Relaxed structures: In2TeSe

Biaxial strain was applied to a sheet of In2TeSe in its plane. Positive strain is tensile. Only the atoms relaxed in the strained cells.

A sheet of In2TeSe, -2% biaxial strain in its plane, relaxed in PBE (VASP):
4
Lattice="4.1523 0 0 -2.0761 3.596 0 0 0 18.4692" pbc="T T F"
Se 0 2.397 6.452
In 0 0 7.693
In 0 0 10.51
Te 0 2.397 12.017

A sheet of In2TeSe, -1% biaxial strain in its plane, relaxed in PBE (VASP):
4
Lattice="4.1946 0 0 -2.0973 3.6327 0 0 0 18.4692" pbc="T T F"
Se 0 2.422 6.474
In 0 0 7.692
In 0 0 10.511
Te 0 2.422 11.996

A sheet of In2TeSe, +1% biaxial strain in its plane, relaxed in PBE (VASP):
4
Lattice="4.2794 0 0 -2.1397 3.706 0 0 0 18.4692" pbc="T T F"
Se 0 2.471 6.519
In 0 0 7.688
In 0 0 10.514
Te 0 2.471 11.953

A sheet of In2TeSe, +2% biaxial strain in its plane, relaxed in PBE (VASP):
4
Lattice="4.3217 0 0 -2.1609 3.7427 0 0 0 18.4692" pbc="T T F"
Se 0 2.495 6.542
In 0 0 7.685
In 0 0 10.515
Te 0 2.495 11.931
